Relaxed structures: FeAl

Films of FeAl with (110) faces were cut to different thicknesses. Each has the bulk's composition, and bare surfaces. The in-plane lattice was held at the bulk's, and all atoms relaxed.

The (110) surface of FeAl (Pm-3m), 8.1 Å film, spin-polarized, relaxed in PBE (GPAW):
8
Lattice="2.8827 0 0 0 4.0768 0 0 0 19.0962" pbc="T T F"
Al 0 2.038 6.243
Fe 1.441 0 6.627
Fe 1.441 2.038 8.349
Al 0 0 8.671
Al 0 2.038 10.425
Fe 1.441 0 10.747
Fe 1.441 2.038 12.469
Al 0 0 12.853
